Crystal record: MnFe2Ni3 (Pmmm)

The starting structure is that of NiFe (P4/mmm), with 1/3 of the Fe replaced by Mn in one ordered arrangement.

Method
Structure relaxed by PBEsol in the program Quantum ESPRESSO. Relaxed separately: the machine-learned potential PET-OMat-S.

Computing times, on virtual CPUs of a shared server
Method | k-points | One run
PBEsol (Quantum ESPRESSO) | 15×11×5 | 2.2 min on 16 CPUs
PET-OMat-S | n/a | under 1 s on 1 CPU
One run is the wall time to compute the 6-atom cell from scratch, at fixed geometry with those k-points, plus any analysis of its bands, orbitals and charges, which differs between methods.

The density of states is a broadened average over interpolated bands, and can be 20% or more from the value at the Fermi level itself. The formation energy's elemental references include antiferromagnetic fcc Mn. Bulk MnFe2Ni3 was computed with parallel spins. At its relaxed geometry under PBEsol, one antiparallel start ends within 15 meV per magnetic atom, so the true order is left open.

Properties
Property | PBEsol | PET-OMat-S
Formation energy (eV/atom) | −0.011 | −0.037
Spin moment per atom (μB) | 1.47 | n/a
Volume per atom (Å³) | 10.77 | 11.41
Bulk modulus (GPa) | n/a | 97
Density of states at E_F (states/eV per atom) | 1.04 | n/a

It has no band gap in PBEsol, and the states at the Fermi level are mainly Mn d, Ni d and Fe d. The force field MEAM disagrees on the bulk modulus, giving 174 GPa.

Stability
At 0 K, PET-OMat-S finds no imaginary vibration in a supercell of 48 atoms.

Structure
{"space_group": "Pmmm (No. 47)", "abc_angstrom": [2.465, 3.534, 7.417], "angles": [90, 90, 90], "sites": [["Mn", "1a", 0, 0, 0], ["Fe", "2q", 0, 0, 0.3359], ["Ni", "1h", 0.5, 0.5, 0.5], ["Ni", "2t", 0.5, 0.5, 0.1673]]}